Relaxed structures: Hf4SiC2

In Hf4SiC2, one C atom in 8 was replaced by B or Ge. All runs used one cell of 28 atoms, in which the atoms and the lattice relaxed.

Hf4SiC2 (P21/m), relaxed in HSE12s:
{"group": "P2_1/m", "cell": {"a": 3.37, "b": 11.554, "c": 5.811, "beta": 106.85}, "sites": [["C", "4f", 0.3639, 0.0611, 0.7279], ["Hf", "2a", 0, 0, 0], ["Hf", "2e", 0.4259, 0.25, 0.8517], ["Hf", "4f", 0.2639, 0.6087, 0.5279], ["Si", "2e", 0.1084, 0.25, 0.2167]]}

Hf4SiC2 (P21/m), relaxed in HSE06:
{"group": "P2_1/m", "cell": {"a": 3.368, "b": 11.553, "c": 5.81, "beta": 106.85}, "sites": [["C", "4f", 0.3639, 0.0612, 0.728], ["Hf", "2a", 0, 0, 0], ["Hf", "2e", 0.4259, 0.25, 0.8517], ["Hf", "4f", 0.264, 0.6088, 0.528], ["Si", "2e", 0.1085, 0.25, 0.2168]]}

B substituting for C in Hf4SiC2 (P21/m), 1 in 8, relaxed in r2SCAN:
28
Lattice="-1.6936 5.5622 0.0001 6.7747 0.0001 -0.0003 -3.3868 -0.0001 -11.5638" pbc="T T T"
B -3.385 4.078 -10.866
C -0.001 4.05 -10.862
Hf -1.666 2.601 -10.301
Hf 1.668 2.614 -10.301
Si 0.012 1.205 -8.656
Si 3.375 1.226 -8.661
Hf 0.005 4.742 -8.671
Hf -3.392 4.764 -8.62
Hf -1.69 2.617 -7.034
Hf 1.691 2.624 -7.028
C -0.001 4.047 -6.481
C 3.389 4.041 -6.467
Hf -1.693 5.558 -5.783
Hf 1.693 5.555 -5.777
C -1.693 1.512 -5.075
C 1.692 1.509 -5.071
Hf -0.001 2.936 -4.517
Hf 3.388 2.927 -4.515
Hf 1.698 0.81 -2.896
Hf 5.076 0.813 -2.898
Si -1.698 4.36 -2.896
Si 1.699 4.357 -2.914
Hf 0.004 2.919 -1.294
Hf 3.384 2.946 -1.267
C 1.701 1.519 -0.721
C 5.075 1.512 -0.719
Hf 3.413 0.015 -0.018
Hf 6.749 0.014 -0.024

B substituting for C in Hf4SiC2 (P21/m), 1 in 8, relaxed in PBEsol:
28
Lattice="-1.6789 5.5286 -0.0015 6.7153 -0.0001 -0.0003 -3.3572 0.0033 -11.4968" pbc="T T T"
C -0.001 4.031 -10.799
B -3.355 4.056 -10.802
Hf -1.648 2.584 -10.242
Hf 1.65 2.597 -10.243
Si 0.012 1.203 -8.606
Si 3.345 1.225 -8.615
Hf -3.364 4.737 -8.57
Hf 0.005 4.714 -8.624
Hf -1.676 2.605 -6.993
Hf 1.676 2.611 -6.987
C -0.001 4.027 -6.447
C 3.359 4.02 -6.431
Hf -1.678 5.526 -5.75
Hf 1.677 5.524 -5.744
C -1.678 1.503 -5.047
C 1.677 1.5 -5.042
Hf -0.001 2.92 -4.494
Hf 3.359 2.911 -4.491
Hf 1.684 0.809 -2.88
Hf 5.031 0.813 -2.883
Si -1.683 4.33 -2.878
Si 1.684 4.326 -2.894
Hf 0.004 2.9 -1.287
Hf 3.355 2.929 -1.258
C 1.685 1.505 -0.716
C 5.031 1.502 -0.717
Hf 3.386 0.016 -0.02
Hf 6.688 0.017 -0.025

B substituting for C in Hf4SiC2 (P21/m), 1 in 8, relaxed in HSE06:
28
Lattice="-1.6916 5.5725 0.0004 6.767 0.0002 -0.0004 -3.3828 -0.0008 -11.5867" pbc="T T T"
B -3.381 4.082 -10.887
C 0 4.054 -10.883
Hf -1.664 2.607 -10.324
Hf 1.666 2.62 -10.325
Si 0.013 1.209 -8.671
Si 3.37 1.23 -8.673
Hf 0.005 4.745 -8.688
Hf -3.389 4.768 -8.637
Hf -1.688 2.625 -7.044
Hf 1.689 2.634 -7.038
C 3.386 4.049 -6.48
C -0.001 4.055 -6.494
Hf -1.691 5.57 -5.796
Hf 1.691 5.567 -5.789
C -1.691 1.517 -5.084
C 1.69 1.514 -5.08
Hf -0.001 2.94 -4.53
Hf 3.385 2.931 -4.528
Hf 1.697 0.816 -2.904
Hf 5.071 0.819 -2.905
Si -1.696 4.365 -2.899
Si 1.698 4.363 -2.921
Hf 0.004 2.92 -1.293
Hf 3.381 2.947 -1.266
C 1.699 1.522 -0.724
C 5.069 1.513 -0.722
Hf 3.41 0.014 -0.018
Hf 6.742 0.012 -0.026

Ge substituting for C in Hf4SiC2 (P21/m), 1 in 8, relaxed in r2SCAN:
28
Lattice="-1.7216 5.5733 0.0083 6.8882 0.0005 -0.0071 -3.4319 -0.014 -11.67" pbc="T T T"
C 0.008 4.009 -10.972
Ge -3.407 4.141 -10.882
Hf -1.57 2.43 -10.4
Hf 1.601 2.5 -10.391
Hf 0.014 4.741 -8.751
Si 3.406 1.252 -8.687
Si 0.043 1.176 -8.587
Hf -3.47 4.857 -8.478
Hf -1.717 2.62 -7.077
Hf 1.722 2.646 -7.065
C 3.452 4.048 -6.457
C -0.003 4.068 -6.534
Hf 0.021 0.012 -5.831
Hf 3.43 0.006 -5.812
C -1.717 1.535 -5.118
C 1.723 1.524 -5.109
Hf 0.006 2.953 -4.564
Hf 3.446 2.931 -4.546
Hf 1.729 0.787 -2.955
Hf 5.171 0.808 -2.978
Si 1.739 4.372 -2.957
Si -1.726 4.361 -2.917
Hf 0.025 2.86 -1.399
Hf 3.438 2.955 -1.311
C 1.734 1.516 -0.781
C 5.171 1.531 -0.778
Hf 3.594 0.032 -0.21
Hf 6.742 0.035 -0.165

Ge substituting for C in Hf4SiC2 (P21/m), 1 in 8, relaxed in PBEsol:
28
Lattice="-1.7014 5.5485 -0.0006 6.8054 -0.0001 -0.0076 -3.3898 0.0051 -11.6235" pbc="T T T"
C 0.007 4.013 -10.938
Ge -3.364 4.145 -10.837
Hf -1.55 2.433 -10.365
Hf 1.582 2.504 -10.359
Si 3.362 1.267 -8.67
Hf 0.016 4.719 -8.728
Si 0.045 1.183 -8.563
Hf -3.435 4.837 -8.442
Hf -1.697 2.621 -7.051
Hf 1.702 2.644 -7.036
C -0.002 4.059 -6.518
C 3.41 4.039 -6.431
Hf 0.021 0.019 -5.803
Hf 3.389 0.012 -5.783
C -1.696 1.531 -5.102
C 1.702 1.522 -5.091
Hf 0.005 2.947 -4.553
Hf 3.406 2.92 -4.532
Hf 5.111 0.819 -2.969
Hf 1.707 0.796 -2.947
Si -1.706 4.342 -2.909
Si 1.719 4.354 -2.949
Hf 0.025 2.853 -1.398
Hf 3.396 2.945 -1.307
C 1.714 1.503 -0.781
C 5.108 1.531 -0.785
Hf 3.547 0.04 -0.208
Hf 6.671 0.046 -0.165

Ge substituting for C in Hf4SiC2 (P21/m), 1 in 8, relaxed in HSE12s:
28
Lattice="-1.7247 5.577 0.0101 6.9012 0.0007 -0.0074 -3.4378 -0.0178 -11.6861" pbc="T T T"
C 0.009 4.008 -10.989
Ge -3.412 4.141 -10.897
Hf -1.572 2.429 -10.418
Hf 1.604 2.503 -10.408
Hf 0.013 4.742 -8.762
Si 3.412 1.254 -8.699
Si 0.043 1.177 -8.599
Hf -3.477 4.859 -8.49
Hf -1.72 2.622 -7.082
Hf 1.725 2.647 -7.07
C 3.458 4.049 -6.467
C -0.002 4.067 -6.542
Hf 0.021 0.01 -5.842
Hf 3.436 0.003 -5.821
C -1.72 1.535 -5.124
C 1.726 1.525 -5.114
Hf 3.452 2.93 -4.556
Hf 0.007 2.95 -4.574
Hf 1.733 0.788 -2.958
Hf 5.182 0.809 -2.982
Si 1.744 4.371 -2.963
Si -1.729 4.358 -2.919
Hf 0.026 2.859 -1.395
Hf 3.445 2.952 -1.308
C 1.738 1.517 -0.782
C 5.181 1.53 -0.779
Hf 3.604 0.033 -0.207
Hf 6.752 0.036 -0.16

Ge substituting for C in Hf4SiC2 (P21/m), 1 in 8, relaxed in HSE06:
28
Lattice="-1.7238 5.5758 0.0094 6.8978 0.0007 -0.0072 -3.4365 -0.0164 -11.6832" pbc="T T T"
C 0.009 4.008 -10.985
Ge -3.411 4.141 -10.894
Hf -1.571 2.43 -10.415
Hf 1.603 2.503 -10.405
Hf 0.015 4.743 -8.76
Si 3.411 1.256 -8.697
Si 0.042 1.176 -8.598
Hf -3.477 4.858 -8.488
Hf -1.719 2.622 -7.082
Hf 1.724 2.646 -7.07
C 3.457 4.049 -6.466
C -0.002 4.067 -6.542
Hf 0.021 0.01 -5.84
Hf 3.435 0.004 -5.82
C -1.719 1.535 -5.123
C 1.725 1.525 -5.112
Hf 3.45 2.929 -4.554
Hf 0.007 2.951 -4.572
Hf 1.732 0.787 -2.957
Hf 5.179 0.809 -2.981
Si 1.742 4.37 -2.962
Si -1.728 4.358 -2.918
Hf 0.026 2.858 -1.396
Hf 3.443 2.952 -1.308
C 1.736 1.517 -0.782
C 5.178 1.531 -0.78
Hf 3.602 0.034 -0.205
Hf 6.749 0.036 -0.161
